Relaxed structures: InGaSe2

In InGaSe2, one Ga atom in 8 was replaced by Al, Si or Pb. All runs used one cell of 32 atoms, in which the atoms and the lattice relaxed.

Al substituting for Ga in InGaSe2 (P-6m2), 1 in 8, relaxed in PBE+D3(BJ) (VASP):
{"group": "P3m1", "cell": {"a": 7.797, "c": 16.262}, "sites": [["Al", "1a", 0, 0, 0.0821], ["Ga", "1a", 0, 0, 0.9294], ["Ga", "3d", 0.0021, 0.5011, 0.0736], ["Ga", "3d", 0.5009, 0.0018, 0.9229], ["In", "1b", "1/3", "2/3", 0.4146], ["In", "1b", "1/3", "2/3", 0.5857], ["In", "3d", 0.3334, 0.1667, 0.5857], ["In", "3d", 0.3334, 0.1667, 0.4146], ["Se", "1b", "1/3", "2/3", 0.1439], ["Se", "1b", "1/3", "2/3", 0.8555], ["Se", "1c", "2/3", "1/3", 0.3307], ["Se", "1c", "2/3", "1/3", 0.6695], ["Se", "3d", 0.1667, 0.3333, 0.3307], ["Se", "3d", 0.1667, 0.3334, 0.6695], ["Se", "3d", 0.3314, 0.1657, 0.8555], ["Se", "3d", 0.334, 0.167, 0.1438]]}

Si substituting for Ga in InGaSe2 (P-6m2), 1 in 8, spin-polarized, relaxed in PBE+D3(BJ) (VASP):
{"group": "P3m1", "cell": {"a": 7.83, "c": 16.115}, "sites": [["Ga", "1a", 0, 0, 0.9272], ["Ga", "3d", 0.0059, 0.5029, 0.9243], ["Ga", "3d", 0.0122, 0.5061, 0.0758], ["In", "1b", "1/3", "2/3", 0.4139], ["In", "1b", "1/3", "2/3", 0.5865], ["In", "3d", 0.3346, 0.1673, 0.4128], ["In", "3d", 0.3353, 0.1677, 0.5858], ["Se", "1b", "1/3", "2/3", 0.1515], ["Se", "1b", "1/3", "2/3", 0.8514], ["Se", "1c", "2/3", "1/3", 0.3266], ["Se", "1c", "2/3", "1/3", 0.6718], ["Se", "3d", 0.1661, 0.3322, 0.6697], ["Se", "3d", 0.1669, 0.3338, 0.3294], ["Se", "3d", 0.3196, 0.1598, 0.1404], ["Se", "3d", 0.331, 0.1655, 0.8593], ["Si", "1a", 0, 0, 0.0787]]}

Pb substituting for Ga in InGaSe2 (P-6m2), 1 in 8, spin-polarized, relaxed in PBE+D3(BJ) (VASP):
{"group": "P3m1", "cell": {"a": 7.9, "c": 16.261}, "sites": [["Ga", "1a", 0, 0, 0.9007], ["Ga", "3d", 0.5005, 0.0011, 0.9248], ["Ga", "3d", 0.5026, 0.0053, 0.0767], ["In", "1b", "1/3", "2/3", 0.4141], ["In", "1b", "1/3", "2/3", 0.5862], ["In", "3d", 0.3305, 0.1652, 0.4154], ["In", "3d", 0.3313, 0.1657, 0.5867], ["Pb", "1a", 0, 0, 0.0733], ["Se", "1b", "1/3", "2/3", 0.1407], ["Se", "1b", "1/3", "2/3", 0.8589], ["Se", "1c", "2/3", "1/3", 0.3359], ["Se", "1c", "2/3", "1/3", 0.6672], ["Se", "3d", 0.1666, 0.3331, 0.3318], ["Se", "3d", 0.1671, 0.3342, 0.6695], ["Se", "3d", 0.3472, 0.1736, 0.8507], ["Se", "3d", 0.3606, 0.1803, 0.152]]}
